P8Se11O (P1)

This crystal was built from As2S3 (P21/c) by replacing As by P, then replacing 91.7% of the S by Se in an ordered pattern, then replacing S by O.

Method
We optimised the atoms and lattice with plane-wave r2SCAN+D3(BJ) in VASP. We then ran the hybrid HSE06+D3(BJ) (VASP) on the result.

Computing times, on virtual CPUs of a shared Intel Xeon server
Method | k-points | One run
r2SCAN+D3(BJ) (VASP) | 6×2×2 | not given
r2SCAN+D3(BJ) (GPAW) | 6×2×2 | 11 min on 8 CPUs
r2SCAN (VASP) | 6×2×2 | not given
r2SCANh (VASP) | 3×1×1 | not given
HSE06+D3(BJ) (VASP) | 3×1×1 | not given
One run is the wall time to compute the 20-atom cell from scratch, at fixed geometry with those k-points, plus any analysis of its bands, orbitals and charges, which differs between methods.

The formation energy's elemental references include orthorhombic P.

Structure
The crystal is triclinic (P1). Its primitive cell in extended XYZ format, in Å:
20
Lattice="4.4381 -0.0885 -0.0358 -0.2071 9.8487 -0.1245 -4.3982 -0.0635 11.2181" pbc="T T T"
Se -2.656 2.048 7.049
Se 2.433 7.626 3.968
Se -4.012 6.766 9.793
Se -0.442 2.862 1.451
Se -2.068 5.742 7.122
Se 1.912 3.819 3.863
Se -0.298 0.917 9.449
Se 0.175 8.792 1.607
Se -0.353 1.153 4.602
Se 0.167 8.408 6.52
Se -2.466 3.656 10.282
O 2.314 6.72 0.952
P -2.78 7.695 8.077
P 2.639 1.832 2.995
P 0.485 2.912 8.648
P -0.933 6.832 2.121
P -0.666 6.535 5.488
P 0.478 3.083 5.482
P -1.715 1.658 11.073
P 1.677 7.998 0.073

Properties
Band gap (eV): r2SCAN+D3(BJ) gives 2.04, HSE06+D3(BJ) gives 2.63
Formation energy (eV/atom): r2SCAN+D3(BJ) gives −0.176
Volume per atom (Å³): r2SCAN+D3(BJ) gives 24.42

In r2SCAN+D3(BJ) the gap is nearly direct; the valence edge is mainly Se p and P p; the conduction edge is mainly P p and Se p. LMBJ in the program VASP has no result, as it failed a test of convergence.

Stability
At 0 K, the machine-learned potential MACE-MPA-0+D3(BJ) finds no imaginary vibration in a supercell of 80 atoms.